Relaxed structures: MoN

In MoN, every Mo atom was replaced by V, Ta or W. Each began in the structure of MoN, and the atoms and the lattice relaxed within its symmetry.

TaN (P-6m2), held on the lattice of MoN, relaxed in PBE (VASP):
{"group": "P-6m2", "cell": {"a": 2.873, "c": 2.852}, "sites": [["N", "1a", 0, 0, 0], ["Ta", "1d", "1/3", "2/3", 0.5]]}
